Relaxed structures: Mg5LaAg4

Films of Mg5LaAg4 were cut with (110) or (101) faces. Each has the bulk's composition, and bare surfaces. Indices refer to the conventional cell of the ordered crystal (P4/mmm). The in-plane lattice was held at the bulk's, and all atoms relaxed.

The (110) surface of Mg5LaAg4 (P4/mmm), 9.3 Å film, relaxed in r2SCAN:
40
Lattice="18.5882 0 0 0 4.681 0 0 0 19.9445" pbc="T T F"
Mg 9.294 0 6.309
Mg 6.025 0 6.443
Mg 12.564 0 6.443
La 0 2.341 6.448
Mg 2.742 0 6.507
Mg 15.846 0 6.507
Ag 7.687 2.341 6.581
Ag 10.901 2.341 6.581
Ag 4.396 2.341 6.667
Ag 14.193 2.341 6.667
La 0 0 8.453
Ag 7.699 0 8.72
Ag 10.889 0 8.72
Mg 2.58 2.341 8.819
Mg 16.008 2.341 8.819
Ag 4.316 0 8.854
Ag 14.272 0 8.854
Mg 6.051 2.341 8.868
Mg 9.294 2.341 8.86
Mg 12.537 2.341 8.868
Mg 2.58 0 11.126
Mg 6.051 0 11.076
Mg 9.294 0 11.084
Mg 12.537 0 11.076
Mg 16.008 0 11.126
Ag 4.316 2.341 11.09
Ag 14.272 2.341 11.09
Ag 7.699 2.341 11.225
Ag 10.889 2.341 11.225
La 0 2.341 11.491
Ag 4.396 0 13.277
Ag 14.193 0 13.277
Ag 7.687 0 13.364
Ag 10.901 0 13.364
Mg 2.742 2.341 13.438
Mg 15.846 2.341 13.438
La 0 0 13.497
Mg 6.025 2.341 13.501
Mg 12.564 2.341 13.501
Mg 9.294 2.341 13.636

The (110) surface of Mg5LaAg4 (P4/mmm), 9.3 Å film, relaxed in PBEsol:
40
Lattice="18.5258 0 0 0 4.6296 0 0 0 19.9445" pbc="T T F"
Mg 9.263 0 6.278
Mg 6.001 0 6.434
Mg 12.525 0 6.434
Mg 2.707 0 6.546
Mg 15.819 0 6.546
La 0 2.315 6.52
Ag 7.669 2.315 6.612
Ag 10.857 2.315 6.612
Ag 4.371 2.315 6.716
Ag 14.154 2.315 6.716
La 0 0 8.596
Ag 7.688 0 8.684
Ag 10.838 0 8.684
Ag 4.325 0 8.848
Ag 14.201 0 8.848
Mg 2.576 2.315 8.849
Mg 15.95 2.315 8.849
Mg 6.05 2.315 8.889
Mg 9.263 2.315 8.89
Mg 12.476 2.315 8.889
Mg 2.576 0 11.095
Mg 6.05 0 11.056
Mg 9.263 0 11.055
Mg 12.476 0 11.056
Mg 15.95 0 11.095
Ag 4.325 2.315 11.096
Ag 14.201 2.315 11.096
La 0 2.315 11.348
Ag 7.688 2.315 11.26
Ag 10.838 2.315 11.26
Ag 4.371 0 13.228
Ag 14.154 0 13.228
Ag 7.669 0 13.332
Ag 10.857 0 13.332
La 0 0 13.425
Mg 2.707 2.315 13.398
Mg 15.819 2.315 13.398
Mg 6.001 2.315 13.51
Mg 12.525 2.315 13.51
Mg 9.263 2.315 13.666

The (101) surface of Mg5LaAg4 (P4/mmm), 9.7 Å film, relaxed in r2SCAN:
30
Lattice="18.8806 0 0 0 3.31 0 0 0 22.098" pbc="T T F"
Mg 2.256 1.655 6.575
Ag 11.206 0 6.778
Ag 14.122 0 7.236
Mg 5.647 1.655 7.279
La 18.126 0 7.473
Mg 9.053 1.655 7.704
Ag 3.66 0 8.385
Mg 12.298 1.655 8.682
Ag 7.128 0 9.002
Mg 15.437 1.655 9.059
Mg 1.623 1.655 9.627
Ag 10.222 0 9.821
Mg 5.047 1.655 10.334
Ag 13.623 0 10.632
La 17.737 0 11.049
Mg 8.297 1.655 11.049
Ag 2.971 0 11.466
Mg 11.547 1.655 11.764
Ag 6.372 0 12.277
Mg 14.971 1.655 12.471
Mg 1.157 1.655 13.039
Ag 9.465 0 13.096
Mg 4.296 1.655 13.416
Ag 12.933 0 13.713
Mg 7.541 1.655 14.394
La 17.348 0 14.625
Mg 10.947 1.655 14.819
Ag 2.472 0 14.862
Ag 5.387 0 15.32
Mg 14.338 1.655 15.523

The (101) surface of Mg5LaAg4 (P4/mmm), 9.7 Å film, relaxed in PBEsol:
30
Lattice="18.8128 0 0 0 3.2736 0 0 0 22.098" pbc="T T F"
Mg 2.192 1.637 6.63
Ag 11.185 0 6.815
Ag 14.073 0 7.291
Mg 5.608 1.637 7.299
La 18.014 0 7.574
Mg 9.017 1.637 7.671
Ag 3.63 0 8.437
Mg 12.262 1.637 8.714
Ag 7.118 0 9.009
Mg 15.374 1.637 9.119
Mg 1.571 1.637 9.641
Ag 10.162 0 9.785
Mg 5.07 1.637 10.345
Ag 13.555 0 10.676
La 17.673 0 11.049
Mg 8.267 1.637 11.049
Ag 2.979 0 11.422
Mg 11.464 1.637 11.753
Ag 6.372 0 12.313
Mg 14.963 1.637 12.457
Mg 1.16 1.637 12.979
Ag 9.416 0 13.09
Mg 4.272 1.637 13.384
Ag 12.904 0 13.661
Mg 7.517 1.637 14.427
La 17.333 0 14.524
Ag 2.461 0 14.807
Mg 10.926 1.637 14.799
Ag 5.349 0 15.283
Mg 14.343 1.637 15.468
